Relaxed structures from a DFT study of Cl on As's site in InAs (F-43m)

They can include metastable forms, forms that only their symmetry keeps from distorting, and reference structures, such as a clean host or a free molecule. Many lattices were held, and may come from another functional.

A supercell with the defect (31 As, 1 Cl and 32 In atoms, charge +2), relaxed in r2SCAN:
64
Lattice="0 12.2627 0 -12.2627 0 0 0 0 12.2627" pbc="T T T"
In -6.1 -0.001 0
In -3.097 3.066 0
In -0.001 6.162 0.001
In -9.197 9.165 0
Cl -10.729 1.532 1.532
As -4.597 1.534 1.532
As -1.543 4.61 1.496
As -10.728 7.666 1.532
As -4.598 7.665 1.532
As -7.652 10.72 1.495
As -7.652 4.61 1.568
As -1.543 10.72 1.568
In -6.101 3.065 3.067
In -3.073 6.137 3.074
In -9.197 6.161 3.067
In -6.126 9.19 3.074
In -0.002 9.165 3.067
In -3.097 12.261 3.067
In -0.157 3.22 3.222
In -9.042 12.106 3.222
As -1.543 1.497 4.609
As -7.653 1.57 4.609
As -10.693 4.61 4.608
As -4.595 4.603 4.602
As -7.66 7.667 4.602
As -1.536 7.662 4.602
As -10.766 10.72 4.609
As -4.6 10.727 4.602
In -3.074 3.072 6.139
In -6.127 6.135 6.136
In -0.008 6.136 6.139
In -9.191 9.19 6.139
In -3.07 9.192 6.136
In -6.126 12.254 6.139
In -0.001 -0.001 6.164
In -9.197 3.066 6.163
As -10.729 1.534 7.664
As -4.598 1.533 7.664
As -7.659 4.604 7.665
As -1.536 4.603 7.661
As -10.73 7.665 7.664
As -4.597 7.665 7.663
As -7.659 10.726 7.661
As -1.536 10.727 7.666
In -6.126 3.073 9.191
In -0.001 3.066 9.167
In -9.19 6.137 9.191
In -3.07 6.135 9.193
In -6.127 9.192 9.193
In -0.008 9.19 9.192
In -9.197 12.261 9.166
In -3.073 12.255 9.191
As -7.652 1.497 10.718
As -1.542 1.57 10.719
As -10.765 4.611 10.718
As -4.6 4.604 10.725
As -7.659 7.663 10.724
As -1.536 7.668 10.725
As -10.692 10.72 10.718
As -4.595 10.726 10.725
In -9.042 3.221 12.108
In -0.155 12.107 12.109
In -6.125 6.137 12.256
In -3.073 9.19 12.256

A supercell with the defect (107 As, 1 Cl and 108 In atoms, charge +2), relaxed in r2SCAN:
216
Lattice="0 18.3941 0 -18.3941 0 0 0 0 18.3941" pbc="T T T"
In -12.216 0.005 0.004
In -3.112 3.061 0.004
In -6.136 6.137 -0.001
In -18.389 6.178 0.004
In -3.071 9.202 -0.001
In -12.257 12.258 -0.001
In -15.333 15.282 0.004
In -9.192 15.323 -0.001
Cl -16.861 1.533 1.533
As -10.702 1.533 1.533
As -4.627 1.533 1.533
As -7.664 4.604 1.533
As -1.546 4.611 1.495
As -16.861 7.692 1.533
As -10.728 7.666 1.537
As -4.601 7.666 1.529
As -13.79 10.73 1.533
As -7.664 10.73 1.533
As -1.538 10.73 1.533
As -16.861 13.768 1.533
As -10.728 13.794 1.529
As -4.601 13.794 1.537
As -13.783 16.848 1.495
As -7.664 16.856 1.533
As -13.783 4.611 1.571
As -1.546 16.848 1.571
In -3.112 0.005 3.061
In -12.216 3.061 3.061
In -6.145 3.075 3.074
In -9.192 6.137 3.066
In -3.08 6.146 3.075
In -15.333 6.178 3.061
In -12.257 9.202 3.066
In -6.133 9.199 3.069
In -0.009 9.211 3.074
In -15.319 12.249 3.074
In -9.195 12.261 3.069
In -3.071 12.258 3.066
In -18.389 15.282 3.061
In -12.248 15.314 3.075
In -6.136 15.323 3.066
In -9.183 18.385 3.074
In -0.162 3.228 3.228
In -15.166 18.232 3.228
As -7.664 1.533 4.604
As -1.546 1.495 4.612
As -13.783 1.571 4.612
As -16.823 4.611 4.612
As -10.724 4.604 4.604
As -4.6 4.599 4.599
As -13.79 7.67 4.604
As -7.664 7.665 4.6
As -1.533 7.665 4.599
As -16.861 10.73 4.604
As -10.729 10.73 4.6
As -4.6 10.729 4.6
As -13.795 13.794 4.599
As -7.665 13.794 4.6
As -1.539 13.789 4.604
As -16.9 16.848 4.612
As -10.729 16.861 4.599
As -4.605 16.856 4.604
In -6.136 -0.001 6.136
In -9.192 3.067 6.136
In -3.08 3.075 6.146
In -12.259 6.135 6.135
In -6.134 6.137 6.136
In -0.009 6.146 6.146
In -15.327 9.202 6.136
In -9.196 9.198 6.134
In -3.071 9.2 6.136
In -12.258 12.261 6.136
In -6.132 12.262 6.134
In -0.001 12.258 6.136
In -15.319 15.314 6.146
In -9.195 15.324 6.136
In -3.069 15.325 6.135
In -12.248 18.385 6.146
In -18.389 0.005 6.177
In -15.333 3.061 6.177
As -16.861 1.533 7.692
As -10.728 1.537 7.666
As -4.601 1.529 7.666
As -13.79 4.604 7.671
As -7.664 4.6 7.666
As -1.533 4.599 7.666
As -16.858 7.666 7.666
As -10.729 7.665 7.665
As -4.6 7.666 7.666
As -13.794 10.73 7.666
As -7.664 10.73 7.665
As -1.535 10.729 7.666
As -16.865 13.794 7.666
As -10.728 13.794 7.666
As -4.6 13.795 7.665
As -13.795 16.861 7.666
As -7.665 16.86 7.666
As -1.539 16.856 7.671
In -3.071 -0.001 9.202
In -12.257 3.067 9.202
In -6.133 3.069 9.199
In -0.009 3.075 9.211
In -15.327 6.137 9.202
In -9.196 6.134 9.198
In -3.071 6.137 9.199
In -12.26 9.198 9.198
In -6.133 9.199 9.199
In -0.003 9.199 9.199
In -15.325 12.261 9.199
In -9.195 12.261 9.199
In -3.068 12.262 9.198
In -12.258 15.324 9.199
In -6.132 15.326 9.198
In -0.001 15.323 9.202
In -15.319 18.385 9.211
In -9.195 18.391 9.199
As -13.79 1.533 10.73
As -7.664 1.533 10.73
As -1.538 1.533 10.73
As -16.861 4.604 10.73
As -10.729 4.6 10.731
As -4.6 4.6 10.729
As -13.794 7.665 10.731
As -7.664 7.665 10.73
As -1.535 7.665 10.729
As -16.861 10.73 10.73
As -10.729 10.73 10.73
As -4.599 10.73 10.73
As -13.794 13.794 10.729
As -7.664 13.795 10.73
As -1.535 13.794 10.731
As -16.861 16.856 10.73
As -10.729 16.86 10.729
As -4.6 16.86 10.731
In -15.319 3.075 12.248
In -0.009 18.385 12.248
In -12.257 -0.001 12.258
In -9.195 3.069 12.261
In -3.071 3.067 12.258
In -12.258 6.137 12.26
In -6.132 6.134 12.261
In -0.001 6.137 12.258
In -15.325 9.199 12.261
In -9.195 9.199 12.26
In -3.068 9.198 12.261
In -12.26 12.262 12.261
In -6.133 12.261 12.26
In -0.003 12.261 12.261
In -15.327 15.323 12.258
In -9.196 15.326 12.261
In -3.071 15.324 12.26
In -6.133 18.391 12.261
As -16.861 1.533 13.768
As -10.728 1.529 13.794
As -4.601 1.537 13.794
As -13.795 4.599 13.795
As -7.665 4.6 13.794
As -1.539 4.604 13.79
As -16.865 7.666 13.794
As -10.728 7.666 13.794
As -4.6 7.665 13.795
As -13.794 10.729 13.794
As -7.664 10.73 13.795
As -1.535 10.73 13.794
As -16.858 13.794 13.794
As -10.729 13.795 13.795
As -4.6 13.794 13.794
As -13.79 16.856 13.79
As -7.664 16.86 13.794
As -1.533 16.861 13.795
In -15.333 0.005 15.282
In -9.192 -0.001 15.323
In -18.389 3.061 15.282
In -12.248 3.075 15.314
In -6.136 3.067 15.323
In -15.319 6.146 15.314
In -9.195 6.137 15.323
In -3.069 6.135 15.325
In -12.258 9.2 15.323
In -6.132 9.198 15.326
In -0.001 9.202 15.323
In -15.327 12.258 15.323
In -9.196 12.262 15.326
In -3.071 12.261 15.323
In -12.259 15.325 15.325
In -6.134 15.324 15.323
In -0.009 15.314 15.314
In -3.08 18.385 15.314
As -13.783 1.495 16.849
As -1.546 1.571 16.849
As -16.9 4.611 16.849
As -16.823 16.848 16.849
As -7.664 1.533 16.856
As -10.729 4.599 16.861
As -4.605 4.604 16.856
As -13.795 7.665 16.861
As -7.665 7.665 16.86
As -1.539 7.67 16.856
As -16.861 10.73 16.856
As -10.729 10.729 16.86
As -4.6 10.73 16.86
As -13.79 13.789 16.856
As -7.664 13.794 16.86
As -1.533 13.794 16.861
As -10.724 16.856 16.856
As -4.6 16.861 16.861
In -15.166 3.228 18.232
In -0.162 18.232 18.232
In -9.183 3.075 18.385
In -12.248 6.146 18.385
In -15.319 9.211 18.385
In -9.195 9.199 18.391
In -0.009 12.249 18.385
In -6.133 12.261 18.391
In -3.08 15.314 18.385
In -6.145 18.385 18.385

A supercell with the defect (31 As, 1 Cl and 32 In atoms, charge +2), relaxed in HSE06 with r2SCAN's correction to the forces for the k-mesh:
64
Lattice="0 12.2189 0 -12.2189 0 0 0 0 12.2189" pbc="T T T"
In -6.078 -0.001 0
In -3.086 3.055 0
In 0 6.14 0.001
In -9.164 9.133 0
Cl -10.693 1.524 1.527
As -4.581 1.528 1.526
As -1.54 4.596 1.492
As -10.69 7.638 1.527
As -4.583 7.637 1.528
As -7.623 10.679 1.492
As -7.622 4.596 1.561
As -1.54 10.679 1.561
In -3.086 -0.001 3.055
In -6.079 3.055 3.055
In -9.164 6.14 3.055
In -3.064 6.117 3.064
In -0.001 9.133 3.055
In -6.103 9.155 3.065
In -0.165 3.217 3.219
In -9.002 12.054 3.219
As -1.54 1.492 4.595
As -7.623 1.563 4.594
As -10.656 4.596 4.594
As -4.579 4.586 4.586
As -7.633 7.639 4.587
As -1.531 7.635 4.585
As -10.727 10.679 4.595
As -4.583 10.688 4.585
In 0 0 6.142
In -9.164 3.055 6.14
In -3.065 3.061 6.12
In -6.105 6.114 6.114
In -0.01 6.116 6.118
In -9.158 9.154 6.12
In -3.059 9.16 6.114
In -6.102 12.209 6.118
As -10.69 1.529 7.636
As -4.582 1.527 7.637
As -7.632 4.587 7.638
As -1.531 4.586 7.634
As -10.692 7.637 7.637
As -4.58 7.638 7.636
As -7.632 10.687 7.634
As -1.53 10.688 7.638
In -9.163 -0.001 9.134
In 0 3.055 9.134
In -6.101 3.064 9.156
In -9.156 6.118 9.156
In -3.059 6.114 9.16
In -6.105 9.159 9.16
In -0.01 9.155 9.157
In -3.064 12.209 9.157
As -7.622 1.493 10.678
As -1.539 1.563 10.677
As -10.725 4.596 10.678
As -4.583 4.587 10.686
As -7.632 7.636 10.686
As -1.531 7.639 10.688
As -10.655 10.679 10.677
As -4.579 10.687 10.687
In -9.001 3.218 12.055
In -0.163 12.056 12.057
In -6.101 6.118 12.21
In -3.065 9.154 12.213

A supercell with the defect (31 As, 1 Cl and 32 In atoms, charge +2), relaxed in PBEsol with r2SCAN's correction to the forces for the k-mesh:
64
Lattice="0 12.2452 0 -12.2452 0 0 0 0 12.2452" pbc="T T T"
In -3.094 3.062 -0.001
In -0.002 6.155 -0.001
In -9.183 9.151 -0.001
In -6.091 12.243 -0.001
Cl -10.714 1.531 1.53
As -4.591 1.531 1.53
As -1.542 4.605 1.492
As -10.714 7.654 1.53
As -4.591 7.654 1.53
As -7.641 10.703 1.492
As -7.641 4.605 1.569
As -1.542 10.703 1.569
In -6.091 3.062 3.063
In -3.067 6.128 3.07
In -9.183 6.155 3.063
In -6.118 9.178 3.07
In -0.002 9.151 3.063
In -3.094 12.243 3.063
In -0.149 3.209 3.21
In -9.036 12.097 3.21
As -1.542 1.493 4.604
As -7.641 1.57 4.604
As -10.675 4.605 4.604
As -4.589 4.598 4.597
As -7.647 7.657 4.597
As -1.536 7.651 4.597
As -10.753 10.703 4.604
As -4.594 10.71 4.597
In -3.067 3.069 6.129
In -6.118 6.127 6.128
In -0.008 6.128 6.129
In -9.177 9.178 6.129
In -3.067 9.179 6.128
In -6.118 12.237 6.129
In -9.183 3.062 6.156
In -0.002 12.243 6.156
As -1.536 4.598 7.65
As -7.647 10.71 7.65
As -10.714 1.531 7.653
As -4.591 1.531 7.653
As -7.647 4.598 7.656
As -10.714 7.654 7.653
As -4.591 7.654 7.653
As -1.536 10.71 7.656
In -6.118 3.069 9.179
In -0.002 3.062 9.152
In -9.177 6.128 9.179
In -3.067 6.127 9.18
In -6.118 9.179 9.18
In -0.008 9.178 9.179
In -9.183 12.243 9.152
In -3.067 12.237 9.179
As -7.641 1.493 10.702
As -1.542 1.57 10.702
As -10.753 4.605 10.702
As -4.594 4.598 10.709
As -7.647 7.651 10.709
As -1.536 7.657 10.709
As -10.675 10.703 10.702
As -4.589 10.71 10.709
In -9.036 3.209 12.098
In -0.149 12.097 12.098
In -6.118 6.128 12.238
In -3.067 9.178 12.238
